Relaxed structures: K2NaGaAs2

In K2NaGaAs2, every Ga atom was replaced by Al or In. Each began in the structure of K2NaGaAs2, and the atoms and the lattice relaxed within its symmetry.

K2NaGaAs2 (Ibam), relaxed in PBE:
{"group": "Ibam", "cell": {"a": 6.801, "b": 15.044, "c": 6.648}, "sites": [["As", "8j", 0.2024, 0.0947, 0], ["Ga", "4a", 0, 0, 0.25], ["K", "8j", 0.2462, 0.327, 0], ["Na", "4b", 0, 0.5, 0.25]]}

K2NaAlAs2 (Ibam), relaxed in PBE:
{"group": "Ibam", "cell": {"a": 6.808, "b": 15.109, "c": 6.522}, "sites": [["Al", "4a", 0, 0, 0.25], ["As", "8j", 0.2005, 0.0941, 0], ["K", "8j", 0.2421, 0.3251, 0], ["Na", "4b", 0, 0.5, 0.25]]}

K2NaInAs2 (Ibam), relaxed in PBE:
{"group": "Ibam", "cell": {"a": 6.826, "b": 15.524, "c": 6.86}, "sites": [["As", "8j", 0.2179, 0.1015, 0], ["In", "4a", 0, 0, 0.25], ["K", "8j", 0.2426, 0.3247, 0], ["Na", "4b", 0, 0.5, 0.25]]}

K2NaInAs2 (Ibam), held on the lattice of K2NaGaAs2, relaxed in PBE:
{"group": "Ibam", "cell": {"a": 6.801, "b": 15.044, "c": 6.648}, "sites": [["As", "8j", 0.221, 0.1043, 0.5], ["In", "4a", 0, 0, 0.25], ["K", "8j", 0.2398, 0.3246, 0.5], ["Na", "4b", 0, 0.5, 0.25]]}
